Monoclinic Ti2TaAl9 from first principles

The starting structure is that of TiAl3 (I4/mmm), with 1/3 of the Ti replaced by Ta in one ordered arrangement.

r2SCAN: meta-GGA DFT (our DFT code), gave the structure
HSE06: hybrid DFT (our DFT code), at the r2SCAN geometry
PBEsol: plane-wave DFT (our DFT code), relaxed for itself
PET-MAD-S 1.6: machine-learned potential, relaxed for itself

Computing times, on virtual CPUs of a shared Intel Xeon server
Method | k-points | One run
r2SCAN (our DFT code) | 7×7×7 | 3 min on 4 CPUs
r2SCAN (VASP) | 7×7×7 | not given
PBEsol (our DFT code) | 7×7×7 | 3.7 min on 1 CPU
r2SCAN+SOC (our DFT code) | 7×7×7 | 5.6 min on 2 CPUs
HSE06 (our DFT code) | 7×7×7 | 3.9 min on 8 CPUs
PET-MAD-S 1.6 | n/a | 2.7 s on 1 CPU
One run is the wall time to compute the 12-atom cell from scratch, at fixed geometry with those k-points, plus any analysis of its bands, orbitals and charges, which differs between methods.

HSE06 tends to make a metal's bands too wide and its moments too large, so a GGA is often nearer to measurement. The density of states is a broadened average over interpolated bands, and can be 20% or more from the value at the Fermi level itself.

The crystal is monoclinic (C2/m). Its primitive cell in POSCAR format:
Ti2TaAl9
1.0
6.8961 -2.7047 -0.0001
6.8961 2.7047 -0.0001
-0.5389 0 5.0329
Al Ti Ta
9 2 1
Direct
0.6677 0.6677 0.3358
0.9172 0.4168 0.833
0.4168 0.9172 0.833
0 0 0
0.2494 0.7506 0.5
0.7506 0.2494 0.5
0.3323 0.3323 0.6642
0.5832 0.0828 0.167
0.0828 0.5832 0.167
0.8333 0.8333 0.6673
0.1667 0.1667 0.3327
0.5 0.5 0

At 0 K, PBEsol finds no imaginary vibration at the zone centre.

Property | r2SCAN | HSE06 | PBEsol | PET-MAD-S 1.6
Formation energy (eV/atom) | −0.422 | n/a | −0.387 | −0.420
Volume per atom (Å³) | 15.65 | n/a | 15.57 | 15.61
Bulk modulus (GPa) | n/a | n/a | n/a | 106
Density of states within 0.4 eV of E_F (states/eV per atom) | 0.33 | 0.27 | 0.35 | n/a
Highest phonon at Γ (cm⁻¹) | n/a | n/a | 381 | 375

It has no band gap in r2SCAN. It has none in HSE06 either. The force field EAM disagrees on the bulk modulus, giving 78 GPa.